Relaxed structures: Rh3Sn7

One point defect at a time was put into Rh3Sn7: Sn vacancy (4-fold site); Rh-on-Sn antisite (7-fold site). The perfect cell has 40 atoms. Its lattice was held, and the atoms relaxed.

Rh3Sn7 (Im-3m), relaxed in r2SCAN+D3(BJ)-ATM:
{"group": "Im-3m", "cell": {"a": 9.38}, "sites": [["Rh", "12e", 0, 0, 0.3437], ["Sn", "12d", 0, 0.25, 0.5], ["Sn", "16f", 0.1641, 0.1641, 0.1641]]}

A neutral Sn vacancy (4-fold site) in Rh3Sn7 (Im-3m), 40-atom cell, relaxed in r2SCAN:
{"group": "P-4m2", "cell": {"a": 9.415, "c": 9.415}, "sites": [["Rh", "2g", 0, 0.5, 0.6028], ["Rh", "2g", 0, 0.5, 0.9118], ["Rh", "4j", 0, 0.1555, 0.25], ["Rh", "4k", 0.3379, 0.5, 0.2641], ["Sn", "1a", 0, 0, 0], ["Sn", "1c", 0.5, 0.5, 0.5], ["Sn", "1d", 0, 0, 0.5], ["Sn", "4j", 0, 0.2529, 0.754], ["Sn", "4k", 0.2626, 0.5, 0.7679], ["Sn", "8l", 0.1611, 0.337, 0.4194], ["Sn", "8l", 0.1671, 0.3376, 0.0912]]}

A neutral Sn vacancy (4-fold site) in Rh3Sn7 (Im-3m), 40-atom cell, relaxed in PBEsol:
{"group": "P-4m2", "cell": {"a": 9.363, "c": 9.363}, "sites": [["Rh", "2g", 0, 0.5, 0.6029], ["Rh", "2g", 0, 0.5, 0.9106], ["Rh", "4j", 0, 0.155, 0.2502], ["Rh", "4k", 0.3391, 0.5, 0.2625], ["Sn", "1a", 0, 0, 0], ["Sn", "1c", 0.5, 0.5, 0.5], ["Sn", "1d", 0, 0, 0.5], ["Sn", "4j", 0, 0.2524, 0.7536], ["Sn", "4k", 0.2614, 0.5, 0.7669], ["Sn", "8l", 0.1615, 0.337, 0.4191], ["Sn", "8l", 0.1669, 0.3374, 0.0907]]}

A neutral Sn vacancy (4-fold site) in Rh3Sn7 (Im-3m), 40-atom cell, relaxed in r2SCAN+D3(BJ)-ATM:
{"group": "P-4m2", "cell": {"a": 9.38, "c": 9.38}, "sites": [["Rh", "2g", 0, 0.5, 0.6029], ["Rh", "2g", 0, 0.5, 0.9119], ["Rh", "4j", 0, 0.1555, 0.25], ["Rh", "4k", 0.3381, 0.5, 0.2636], ["Sn", "1a", 0, 0, 0], ["Sn", "1c", 0.5, 0.5, 0.5], ["Sn", "1d", 0, 0, 0.5], ["Sn", "4j", 0, 0.2528, 0.7539], ["Sn", "4k", 0.2624, 0.5, 0.7683], ["Sn", "8l", 0.1612, 0.337, 0.4194], ["Sn", "8l", 0.1673, 0.3375, 0.0911]]}

A neutral Rh-on-Sn antisite (7-fold site) in Rh3Sn7 (Im-3m), 40-atom cell, relaxed in r2SCAN:
{"group": "R3m", "cell": {"a": 13.315, "c": 16.308}, "sites": [["Rh", "3a", 0, 0, 0.1547], ["Rh", "9b", 0.1026, 0.5513, 0.0512], ["Rh", "9b", 0.1096, 0.5548, 0.5577], ["Rh", "9b", 0.2091, 0.4181, 0.7828], ["Rh", "9b", 0.2191, 0.4381, 0.2791], ["Sn", "3a", 0, 0, 0.3175], ["Sn", "3a", 0, 0, 0.6648], ["Sn", "3a", 0, 0, 0.8409], ["Sn", "9b", 0.0979, 0.1958, 0.0658], ["Sn", "9b", 0.1071, 0.2141, 0.5507], ["Sn", "9b", 0.2208, 0.4416, 0.1049], ["Sn", "9b", 0.2221, 0.4441, 0.6157], ["Sn", "18c", 0.085, 0.4183, 0.9162], ["Sn", "18c", 0.0888, 0.4186, 0.4169]]}

A neutral Rh-on-Sn antisite (7-fold site) in Rh3Sn7 (Im-3m), 40-atom cell, relaxed in PBEsol:
{"group": "R3m", "cell": {"a": 13.241, "c": 16.217}, "sites": [["Rh", "3a", 0, 0, 0.1542], ["Rh", "9b", 0.1022, 0.5511, 0.051], ["Rh", "9b", 0.1088, 0.5544, 0.5575], ["Rh", "9b", 0.2097, 0.4194, 0.7833], ["Rh", "9b", 0.2188, 0.4377, 0.2795], ["Sn", "3a", 0, 0, 0.3169], ["Sn", "3a", 0, 0, 0.6658], ["Sn", "3a", 0, 0, 0.8415], ["Sn", "9b", 0.0979, 0.1959, 0.0649], ["Sn", "9b", 0.1067, 0.2133, 0.5507], ["Sn", "9b", 0.2206, 0.4412, 0.1046], ["Sn", "9b", 0.2214, 0.4429, 0.6153], ["Sn", "18c", 0, 0.2488, 0.2496], ["Sn", "18c", 0.0885, 0.4187, 0.4172]]}

A neutral Rh-on-Sn antisite (7-fold site) in Rh3Sn7 (Im-3m), 40-atom cell, relaxed in r2SCAN+D3(BJ)-ATM:
{"group": "R3m", "cell": {"a": 13.265, "c": 16.246}, "sites": [["Rh", "3a", 0, 0, 0.1555], ["Rh", "9b", 0.1029, 0.5514, 0.0512], ["Rh", "9b", 0.1094, 0.5547, 0.5576], ["Rh", "9b", 0.2092, 0.4184, 0.7826], ["Rh", "9b", 0.2189, 0.4379, 0.2791], ["Sn", "3a", 0, 0, 0.3182], ["Sn", "3a", 0, 0, 0.665], ["Sn", "3a", 0, 0, 0.8408], ["Sn", "9b", 0.098, 0.1959, 0.0655], ["Sn", "9b", 0.107, 0.2141, 0.5508], ["Sn", "9b", 0.2206, 0.4412, 0.105], ["Sn", "9b", 0.2219, 0.4439, 0.6155], ["Sn", "18c", 0.0853, 0.4185, 0.9161], ["Sn", "18c", 0.0888, 0.4185, 0.417]]}
